Monoclinic FeAu2Ag6 from first principles

FeAu2Ag6 was derived from MnAu2Ag6 (C2/m) by replacing Mn by Fe.

How was it computed?
The geometry is from PBEsol (our DFT code, 420 eV cutoff) under symmetry constraints. Values from the hybrid HSE06 (our DFT code) and the machine-learned potential MACE-MPA-0 follow a separate relaxation.

Computing times, on virtual CPUs of a shared AMD EPYC server
Method | k-points | One run
PBEsol (our DFT code) | 9×6×6 | 3.4 min on 2 CPUs
r2SCAN (VASP) | 9×6×6 | not given
HSE06 (our DFT code) | 9×6×6 | 4.4 min on 16 CPUs
MACE-MPA-0 | n/a | under 1 s on 1 CPU
PBEsol+DMFT (w2dynamics) | 10×6×10 | not given
One run is the wall time to compute the 9-atom cell from scratch, at fixed geometry with those k-points, plus any analysis of its bands, orbitals and charges, which differs between methods. DMFT's k-points and times are for primitive cells, which can have fewer atoms, and one run covers its bands and all the iterations of its loop.

HSE06 tends to make a metal's bands too wide and its moments too large, so a GGA is often nearer to measurement. The density of states is a broadened average over interpolated bands, and can be 20% or more from the value at the Fermi level itself. Bulk FeAu2Ag6 was computed with parallel spins. At its relaxed geometry under PBEsol, the lower of two antiparallel starts ends within 15 meV per magnetic atom, so the true order is left open.

Where are the atoms?
The crystal is monoclinic (C2/m). Its primitive cell in POSCAR format:
FeAu2Ag6
1.0
3.9667 -0.0002 0.0051
0.0003 6.2986 0.0324
1.9759 1.9961 5.8643
Fe Ag Au
1 6 2
Direct
0 0 0
0.1104 0.6687 0.7792
0.8896 0.3313 0.2208
0.221 0.3316 0.5581
0.779 0.6684 0.4419
0.3344 0.9991 0.3311
0.6656 0.0009 0.6689
0.4474 0.6803 0.1052
0.5526 0.3197 0.8948

What does the calculation predict?
Property | Method and value
Formation energy (eV/atom) | PBEsol gives 0.086, HSE06 gives 0.004, MACE-MPA-0 gives 0.085
Spin moment per atom (μB) | PBEsol gives 0.34, HSE06 gives 0.40
Volume per atom (Å³) | PBEsol gives 16.24, HSE06 gives 17.35, MACE-MPA-0 gives 17.44
Bulk modulus (GPa) | MACE-MPA-0 gives 92
Density of states at E_F (states/eV per atom) | PBEsol gives 0.59, HSE06 gives 0.27

It has no band gap in PBEsol. It has none in HSE06 either. Dynamical mean-field theory (PBEsol+DMFT in w2dynamics; U = 6.6 eV and J = 0.82 eV on Fe d) describes the paramagnet at 600 K. Such results depend on U and J. The paramagnet is a metal whose carriers scatter strongly off the large moments of Fe, so no mass enhancement is given. It has unscreened d moments of up to 2.8 μB.

What is known of its stability?
At 0 K, MACE-MPA-0 finds no imaginary vibration in a supercell of 72 atoms. In PBEsol it is unstable against its elements.